Relaxed structures: UFe2CSi

The amount of Ge in UFe2CSi was varied, by putting it in place of one Si atom in cells of 30 and 20 atoms. In each cell the atoms and the lattice relaxed.

Ge substituting for Si in UFe2CSi (Cmcm), 16.7% Ge, spin-polarized, relaxed in PBEsol:
30
Lattice="3.6752 0 -6.452 -5.5127 -5.3033 0.0001 -5.5127 5.3033 0.0001" pbc="T T T"
C -1.836 5.296 -6.449
Fe -1.871 -3.57 -6.137
Fe -3.639 1.732 -6.133
Fe -0.001 1.744 -6.109
Si -3.678 -2.973 -4.842
U -5.513 -0.67 -4.839
U -1.842 -0.643 -4.838
U 1.842 -0.643 -4.84
Ge -5.513 2.315 -4.839
Si -1.835 2.33 -4.836
Fe 0.001 1.744 -3.569
Fe -1.873 -3.571 -3.545
Fe -3.641 1.733 -3.541
C -7.352 -0.008 -3.225
C -3.676 -0.008 -3.229
C 0.003 0.009 -3.225
Fe -7.347 -1.742 -2.884
Fe -3.68 -1.742 -2.89
Fe -5.51 3.583 -2.858
Si -5.515 -2.327 -1.62
Si -1.838 -2.325 -1.613
U -9.187 0.655 -1.61
U -5.513 0.655 -1.616
U -1.838 0.656 -1.613
Si -3.672 2.976 -1.606
Fe -3.677 -1.721 -0.367
Fe -7.353 -1.742 -0.342
Fe -5.508 3.562 -0.336
C -7.349 -0.008 -0.001
C -3.678 0.009 -0.001

Ge substituting for Si in UFe2CSi (Cmcm), 25% Ge, spin-polarized, relaxed in PBEsol:
20
Lattice="-1.8392 5.3086 0 7.3567 0 0 -3.6783 0 -6.4608" pbc="T T T"
Fe -3.712 1.735 -6.141
Fe 0.033 1.737 -6.142
Ge -1.837 2.316 -4.846
Si 1.837 2.338 -4.846
U -3.684 4.645 -4.846
U 0.005 4.668 -4.846
Fe 3.645 1.735 -3.551
Fe 0.033 1.737 -3.55
C -1.838 5.307 -3.231
C 1.838 5.304 -3.231
Fe -1.84 3.58 -2.863
Fe 1.84 3.569 -2.89
U 1.839 0.656 -1.615
U 5.517 0.656 -1.616
Si 0 2.979 -1.614
Si 3.678 2.979 -1.616
Fe 1.839 3.581 -0.367
Fe 5.518 3.569 -0.34
C 1.84 5.307 0
C 5.516 5.304 0.001
